Computed properties of LaCuNiGe2 (P4/nmm)

The starting structure is a calculated one from the Open Quantum Materials Database.

How was it computed?
Structure relaxed by r2SCAN in our DFT code. Also run on that structure: the hybrid HSE06 (our DFT code). Relaxed separately: PBEsol (our DFT code).

Computing times, on virtual CPUs of a shared AMD EPYC server
Method | k-points | One run
r2SCAN (our DFT code) | 8×8×4 | 79 s on 1 CPU
r2SCAN (VASP) | 8×8×4 | not given
PBEsol (our DFT code) | 8×8×4 | 50 s on 1 CPU
r2SCAN+rVV10 (our DFT code) | 8×8×4 | 54 s on 1 CPU
HSE06 (our DFT code) | 8×8×4 | 70 s on 8 CPUs
One run is the wall time to compute the 10-atom cell from scratch, at fixed geometry with those k-points, plus any analysis of its bands, orbitals and charges, which differs between methods.

The properties listed below are for a state with no moment on Ni. HSE06 tends to make a metal's bands too wide and its moments too large, so a GGA is often nearer to measurement. The density of states is a broadened average over interpolated bands, and can be 20% or more from the value at the Fermi level itself.

Where are the atoms?
The crystal is tetragonal (P4/nmm). Its primitive cell in JSON:
{"lattice_angstrom": [[4.2175, 0.0, 0.0], [0.0, 4.2175, 0.0], [0.0, 0.0, 9.8511]], "species": ["Ni", "Ni", "Cu", "Cu", "Ge", "Ge", "Ge", "Ge", "La", "La"], "fractional": [[0.5, 0.0, 0.6174], [0.0, 0.5, 0.3826], [0.0, 0.0, 0.0], [0.5, 0.5, 0.0], [0.0, 0.0, 0.5], [0.5, 0.5, 0.5], [0.5, 0.0, 0.8626], [0.0, 0.5, 0.1374], [0.5, 0.0, 0.2515], [0.0, 0.5, 0.7485]]}

What does the calculation predict?
Property | Method and value
Formation energy (eV/atom) | r2SCAN gives −0.665, PBEsol gives −0.686
Volume per atom (Å³) | r2SCAN gives 17.52, PBEsol gives 17.06
Bulk modulus (GPa) | PBEsol gives 117
Density of states at E_F (states/eV per atom) | r2SCAN gives 0.41, HSE06 gives 0.32, PBEsol gives 0.43
Shear modulus (GPa) | PBEsol gives 61
Debye temperature from elasticity (K) | PBEsol gives 358

It has no band gap in r2SCAN. It has none in HSE06 either.

What is known of its stability?
At 0 K, PBEsol finds no imaginary vibration at the zone centre.